Relaxed structures: Co5Cu2

The amount of Ni in Co5Cu2 was varied, by putting it in place of one Co atom (site 5 of 10) in cells of 42 and 14 atoms. In each cell the atoms and the lattice relaxed.

Co5Cu2 (P3m1), spin-polarized, relaxed in r2SCAN:
{"group": "P3m1", "cell": {"a": 2.477, "c": 28.791}, "sites": [["Co", "1b", "1/3", "2/3", 0.1831], ["Co", "1b", "1/3", "2/3", 0.4657], ["Co", "1b", "1/3", "2/3", 0.6065], ["Co", "1b", "1/3", "2/3", 0.7473], ["Co", "1c", "2/3", "1/3", 0.2503], ["Co", "1c", "2/3", "1/3", 0.3976], ["Co", "1c", "2/3", "1/3", 0.537], ["Co", "1c", "2/3", "1/3", 0.6759], ["Co", "1c", "2/3", "1/3", 0.8154], ["Co", "1c", "2/3", "1/3", 0.9625], ["Cu", "1b", "1/3", "2/3", 0.036], ["Cu", "1b", "1/3", "2/3", 0.324], ["Cu", "1b", "1/3", "2/3", 0.889], ["Cu", "1c", "2/3", "1/3", 0.1095]]}

Ni substituting for Co (site 5 of 10) in Co5Cu2 (P3m1), 3.33% Ni, spin-polarized, relaxed in PBEsol:
{"group": "P31m", "cell": {"a": 4.269, "c": 28.353}, "sites": [["Co", "1a", 0, 0, 0.2507], ["Co", "1a", 0, 0, 0.3981], ["Co", "1a", 0, 0, 0.6765], ["Co", "1a", 0, 0, 0.8152], ["Co", "1a", 0, 0, 0.9621], ["Co", "2b", "1/3", "2/3", 0.2506], ["Co", "2b", "1/3", "2/3", 0.3984], ["Co", "2b", "1/3", "2/3", 0.5371], ["Co", "2b", "1/3", "2/3", 0.6756], ["Co", "2b", "1/3", "2/3", 0.8151], ["Co", "2b", "1/3", "2/3", 0.9621], ["Co", "3c", 0, 0.666, 0.4665], ["Co", "3c", 0, 0.6665, 0.7467], ["Co", "3c", 0, 0.6667, 0.1831], ["Co", "3c", 0, 0.667, 0.6067], ["Cu", "1a", 0, 0, 0.1093], ["Cu", "2b", "1/3", "2/3", 0.1093], ["Cu", "3c", 0, 0.6666, 0.3245], ["Cu", "3c", 0, 0.6667, 0.0352], ["Cu", "3c", 0, 0.6667, 0.8889], ["Ni", "1a", 0, 0, 0.5367]]}

Ni substituting for Co (site 5 of 10) in Co5Cu2 (P3m1), 3.33% Ni, spin-polarized, relaxed in r2SCAN:
{"group": "P31m", "cell": {"a": 4.295, "c": 28.695}, "sites": [["Co", "1a", 0, 0, 0.2506], ["Co", "1a", 0, 0, 0.3976], ["Co", "1a", 0, 0, 0.6764], ["Co", "1a", 0, 0, 0.8148], ["Co", "1a", 0, 0, 0.9625], ["Co", "2b", "1/3", "2/3", 0.2505], ["Co", "2b", "1/3", "2/3", 0.3984], ["Co", "2b", "1/3", "2/3", 0.5371], ["Co", "2b", "1/3", "2/3", 0.6748], ["Co", "2b", "1/3", "2/3", 0.8153], ["Co", "2b", "1/3", "2/3", 0.9625], ["Co", "3c", 0, 0.666, 0.4662], ["Co", "3c", 0, 0.6661, 0.747], ["Co", "3c", 0, 0.6667, 0.1832], ["Co", "3c", 0, 0.6678, 0.6064], ["Cu", "1a", 0, 0, 0.1095], ["Cu", "2b", "1/3", "2/3", 0.1095], ["Cu", "3c", 0, 0.6663, 0.3244], ["Cu", "3c", 0, 0.6667, 0.036], ["Cu", "3c", 0, 0.6668, 0.8888], ["Ni", "1a", 0, 0, 0.5364]]}

Ni substituting for Co (site 5 of 10) in Co5Cu2 (P3m1), 10% Ni, spin-polarized, relaxed in PBEsol:
14
Lattice="2.4636 0 0 -1.2318 2.1335 0 0 0 28.3889" pbc="T T T"
Cu 0 1.422 0.998
Cu 1.232 0.711 3.103
Co 0 1.422 5.195
Co 1.232 0.711 7.111
Cu 0 1.422 9.208
Co 1.232 0.711 11.301
Co 0 1.422 13.228
Ni 1.232 0.711 15.239
Co 0 1.422 17.243
Co 1.232 0.711 19.194
Co 0 1.422 21.207
Co 1.232 0.711 23.146
Cu 0 1.422 25.237
Co 1.232 0.711 27.314

Ni substituting for Co (site 5 of 10) in Co5Cu2 (P3m1), 10% Ni, spin-polarized, relaxed in r2SCAN:
14
Lattice="2.4775 0 0 -1.2388 2.1456 0 0 0 28.7631" pbc="T T T"
Cu 0 1.43 1.036
Cu 1.239 0.715 3.152
Co 0 1.43 5.271
Co 1.239 0.715 7.206
Cu 0 1.43 9.329
Co 1.239 0.715 11.448
Co 0 1.43 13.396
Ni 1.239 0.715 15.433
Co 0 1.43 17.458
Co 1.239 0.715 19.415
Co 0 1.43 21.496
Co 1.239 0.715 23.45
Cu 0 1.43 25.568
Co 1.239 0.715 27.685
